Trigonal W3Zr2N5 from first principles

This crystal was built from Nb3V2N5 (R-3m; itself made from NbN by substitution) by replacing V by Zr, then replacing Nb by W.

Method
We optimised the atoms and lattice with plane-wave PBE in VASP, keeping the symmetry. For comparison we relaxed it with the machine-learned potential MACE-MPA-0.

Computing times, on virtual CPUs of a shared server
Method | k-points | One run
PBE (VASP) | 11×11×11 | 2.9 min on 4 CPUs
MACE-MPA-0 | n/a | under 1 s on 1 CPU
One run is the wall time to compute the 10-atom cell from scratch, at fixed geometry with those k-points, plus any analysis of its bands, orbitals and charges, which differs between methods.

A machine-learned potential finds that this structure, once disturbed, distorts and gains at least 83 meV per atom. The density of states is a broadened average over interpolated bands, and can be 20% or more from the value at the Fermi level itself.

Structure
The crystal is trigonal (R-3m). Its primitive cell in POSCAR format:
W3Zr2N5
1.0
1.5841 2.7437 0
-1.5841 2.7437 0
0 -1.8291 12.6035
N Zr W
5 2 3
Direct
0.8974 0.8974 0.6921
0.5 0.5 0.5
0.1026 0.1026 0.3079
0.6991 0.6991 0.0973
0.3009 0.3009 0.9027
0.4013 0.4013 0.2039
0.5987 0.5987 0.7961
0.2014 0.2014 0.6042
0.7986 0.7986 0.3958
0 0 0

Stability
At 0 K, MACE-MPA-0 finds it unstable, with imaginary vibration in a supercell of 40 atoms (down to 112i cm⁻¹).

Properties
Property | PBE | MACE-MPA-0
Formation energy (eV/atom) | −0.583 | −0.670
Volume per atom (Å³) | 10.96 | 11.17
Bulk modulus (GPa) | n/a | 226
Density of states at E_F (states/eV per atom) | 0.47 | n/a

It has no band gap in PBE, and the states at the Fermi level are mainly W d.